Tetragonal BaSc2SnO6 from first principles

BaSc2SnO6 was derived from BaAl2HfO6 (P4/mmm; itself made from LaAlO3 by substitution) by replacing Hf by Sn, then replacing Al by Sc.

Method
Structure relaxed by PBEsol in the program VASP. Relaxed separately: the machine-learned potential MACE-MPA-0.

Computing times, on virtual CPUs of a shared server
Method | k-points | One run
PBEsol (VASP) | 8×8×4 | 4 min on 1 CPU
MACE-MPA-0 | n/a | under 1 s on 1 CPU
One run is the wall time to compute the 10-atom cell from scratch, at fixed geometry with those k-points, plus any analysis of its bands, orbitals and charges, which differs between methods.

A machine-learned potential finds that this structure, once disturbed, distorts and gains at least 342 meV per atom. The density of states is a broadened average over interpolated bands, and can be 20% or more from the value at the Fermi level itself.

Structure
The crystal is tetragonal (P4/mmm). Its primitive cell in JSON:
{"lattice_angstrom": [[4.0801, 0.0, 0.0], [0.0, 4.0801, 0.0], [0.0, 0.0, 8.1006]], "species": ["O", "O", "O", "O", "O", "O", "Sc", "Sc", "Ba", "Sn"], "fractional": [[0.5, 0.0, 0.7207], [0.0, 0.5, 0.7207], [0.0, 0.0, 0.0], [0.5, 0.0, 0.2793], [0.0, 0.5, 0.2793], [0.0, 0.0, 0.5], [0.0, 0.0, 0.7443], [0.0, 0.0, 0.2557], [0.5, 0.5, 0.0], [0.5, 0.5, 0.5]]}

Stability
At 0 K, MACE-MPA-0 finds it unstable, with imaginary vibration at the zone centre (down to 182i cm⁻¹).

Properties
Property | PBEsol | MACE-MPA-0
Formation energy (eV/atom) | −2.435 | −2.516
Volume per atom (Å³) | 13.49 | 14.15
Density of states at E_F (states/eV per atom) | 0.70 | n/a

It has no band gap in PBEsol, and the states at the Fermi level are mainly O p.